Relaxed structures: Y2O3

In Y2O3, one Y atom in 16 (site 1 of 2) was replaced by Nb, Cd or Sn. All runs used one cell of 40 atoms, in which the atoms and the lattice relaxed.

Y2O3 (Ia-3), relaxed in r2SCAN+D3(BJ):
{"group": "Ia-3", "cell": {"a": 10.581}, "sites": [["O", "48e", 0.1091, 0.1517, 0.6202], ["Y", "8b", 0.25, 0.25, 0.25], ["Y", "24d", 0, 0.25, 0.4675]]}

Nb substituting for Y (site 1 of 2) in Y2O3 (Ia-3), 1 in 16, spin-polarized, relaxed in r2SCAN:
{"group": "R-3", "cell": {"a": 14.958, "c": 9.148}, "sites": [["Nb", "3a", 0, 0, 0], ["O", "18f", 0.0004, 0.2706, 0.7413], ["O", "18f", 0.0064, 0.4813, 0.7525], ["O", "18f", 0.066, 0.164, 0.3924], ["O", "18f", 0.0707, 0.9203, 0.8889], ["Y", "9e", 0, 0.5, 0], ["Y", "18f", 0.0121, 0.7736, 0.0206], ["Y", "18f", 0.0717, 0.1757, 0.647]]}

Nb substituting for Y (site 1 of 2) in Y2O3 (Ia-3), 1 in 16, spin-polarized, relaxed in PBEsol:
{"group": "R-3", "cell": {"a": 14.86, "c": 9.089}, "sites": [["Nb", "3b", 0, 0, 0.5], ["O", "18f", 0.0004, 0.2704, 0.2417], ["O", "18f", 0.0062, 0.4813, 0.2524], ["O", "18f", 0.0663, 0.1642, 0.8929], ["O", "18f", 0.0704, 0.9207, 0.3895], ["Y", "9d", 0, 0.5, 0.5], ["Y", "18f", 0.0122, 0.7737, 0.5205], ["Y", "18f", 0.0715, 0.1755, 0.1471]]}

Nb substituting for Y (site 1 of 2) in Y2O3 (Ia-3), 1 in 16, spin-polarized, relaxed in r2SCAN+D3(BJ):
{"group": "R-3", "cell": {"a": 14.917, "c": 9.122}, "sites": [["Nb", "3b", 0, 0, 0.5], ["O", "18f", 0.0004, 0.2707, 0.2414], ["O", "18f", 0.0063, 0.4811, 0.2525], ["O", "18f", 0.066, 0.1639, 0.8923], ["O", "18f", 0.0706, 0.9202, 0.3888], ["Y", "9d", 0, 0.5, 0.5], ["Y", "18f", 0.012, 0.7735, 0.5205], ["Y", "18f", 0.0717, 0.1757, 0.1471]]}

Cd substituting for Y (site 1 of 2) in Y2O3 (Ia-3), 1 in 16, spin-polarized, relaxed in r2SCAN:
{"group": "R-3", "cell": {"a": 14.987, "c": 9.206}, "sites": [["Cd", "3b", 0, 0, 0.5], ["O", "18f", 0.0002, 0.7291, 0.7607], ["O", "18f", 0.0066, 0.4819, 0.2543], ["O", "18f", 0.066, 0.1635, 0.8922], ["O", "18f", 0.0736, 0.9153, 0.3843], ["Y", "9d", 0, 0.5, 0.5], ["Y", "18f", 0.0111, 0.7723, 0.5221], ["Y", "18f", 0.0724, 0.177, 0.145]]}

Cd substituting for Y (site 1 of 2) in Y2O3 (Ia-3), 1 in 16, spin-polarized, relaxed in PBEsol:
{"group": "R-3", "cell": {"a": 14.894, "c": 9.149}, "sites": [["Cd", "3a", 0, 0, 0], ["O", "18f", 0.0003, 0.7292, 0.2606], ["O", "18f", 0.0065, 0.482, 0.7543], ["O", "18f", 0.0662, 0.1636, 0.3923], ["O", "18f", 0.0737, 0.9151, 0.8844], ["Y", "9e", 0, 0.5, 0], ["Y", "18f", 0.0112, 0.7725, 0.0223], ["Y", "18f", 0.0724, 0.177, 0.645]]}

Cd substituting for Y (site 1 of 2) in Y2O3 (Ia-3), 1 in 16, spin-polarized, relaxed in r2SCAN+D3(BJ):
{"group": "R-3", "cell": {"a": 14.944, "c": 9.181}, "sites": [["Cd", "3a", 0, 0, 0], ["O", "18f", 0.0002, 0.7289, 0.2605], ["O", "18f", 0.0066, 0.4817, 0.7542], ["O", "18f", 0.066, 0.1635, 0.3921], ["O", "18f", 0.0733, 0.9153, 0.8843], ["Y", "9e", 0, 0.5, 0], ["Y", "18f", 0.011, 0.7723, 0.0221], ["Y", "18f", 0.0724, 0.1769, 0.6451]]}

Sn substituting for Y (site 1 of 2) in Y2O3 (Ia-3), 1 in 16, spin-polarized, relaxed in r2SCAN:
{"group": "R-3", "cell": {"a": 14.985, "c": 9.202}, "sites": [["O", "18f", 0.0002, 0.7291, 0.7604], ["O", "18f", 0.007, 0.4822, 0.254], ["O", "18f", 0.066, 0.1635, 0.8922], ["O", "18f", 0.0717, 0.917, 0.3855], ["Sn", "3b", 0, 0, 0.5], ["Y", "9d", 0, 0.5, 0.5], ["Y", "18f", 0.0109, 0.7719, 0.5219], ["Y", "18f", 0.0724, 0.1771, 0.1449]]}

Sn substituting for Y (site 1 of 2) in Y2O3 (Ia-3), 1 in 16, spin-polarized, relaxed in PBEsol:
{"group": "R-3", "cell": {"a": 14.893, "c": 9.15}, "sites": [["O", "18f", 0.0003, 0.7292, 0.7604], ["O", "18f", 0.0069, 0.4824, 0.2542], ["O", "18f", 0.0662, 0.1635, 0.8924], ["O", "18f", 0.0718, 0.9166, 0.3853], ["Sn", "3b", 0, 0, 0.5], ["Y", "9d", 0, 0.5, 0.5], ["Y", "18f", 0.0109, 0.7717, 0.5222], ["Y", "18f", 0.0724, 0.1773, 0.1446]]}

Sn substituting for Y (site 1 of 2) in Y2O3 (Ia-3), 1 in 16, spin-polarized, relaxed in r2SCAN+D3(BJ):
{"group": "R-3", "cell": {"a": 14.943, "c": 9.176}, "sites": [["O", "18f", 0.0002, 0.729, 0.7603], ["O", "18f", 0.0069, 0.4821, 0.254], ["O", "18f", 0.066, 0.1635, 0.892], ["O", "18f", 0.0715, 0.917, 0.3854], ["Sn", "3b", 0, 0, 0.5], ["Y", "9d", 0, 0.5, 0.5], ["Y", "18f", 0.0109, 0.7718, 0.5219], ["Y", "18f", 0.0724, 0.1771, 0.145]]}
